Trigonal Mn2FeCuSb2 from first principles

This crystal was modelled from Mn2CoCuSb2 (R3m; itself made from NiMnSb by substitution) by replacing Co by Fe.

How was it computed?
We optimised the atoms and lattice with plane-wave PBE in Quantum ESPRESSO, keeping the symmetry. We then ran SCAN (VASP) on the result. For comparison we relaxed it with the machine-learned potential PET-OMat-S.

Computing times, on virtual CPUs of a shared server
Method | k-points | One run
PBE (Quantum ESPRESSO) | 11×11×11 | 3.7 min on 16 CPUs
SCAN (VASP) | 11×11×11 | not given
PET-OMat-S | n/a | under 1 s on 1 CPU
One run is the wall time to compute the 6-atom cell from scratch, at fixed geometry with those k-points, plus any analysis of its bands, orbitals and charges, which differs between methods.

The density of states is a broadened average over interpolated bands, and can be 20% or more from the value at the Fermi level itself. The formation energy's elemental references include antiferromagnetic fcc Mn. The spins were started parallel, and another order may lie lower.

Where are the atoms?
The crystal is trigonal (R3m). Its primitive cell in POSCAR format:
Mn2FeCuSb2
1.0
-4.1979 0 0
2.0989 -3.6355 0
2.0989 1.2118 6.9152
Mn Fe Cu Sb
2 1 1 2
Direct
0.2422 0.6211 0.8633
0.2584 0.1292 0.3877
0.0008 0.5004 0.5012
0.9992 0.9996 0.9988
0.7425 0.8712 0.6137
0.7569 0.3785 0.1354

What does the calculation predict?
Property | PBE | PET-OMat-S | SCAN
Formation energy (eV/atom) | 0.061 | 0.050 | n/a
Spin moment per atom (μB) | 1.17 | n/a | 1.60
Volume per atom (Å³) | 17.59 | 17.72 | n/a
Bulk modulus (GPa) | n/a | 90 | n/a
Density of states at E_F (states/eV per atom) | 0.45 | n/a | 0.57

It has no band gap in PBE, and the states at the Fermi level are mainly Fe d and Mn d.

What is known of its stability?
At 0 K, PET-OMat-S finds no imaginary vibration in a supercell of 24 atoms. In PBE it is unstable against its elements.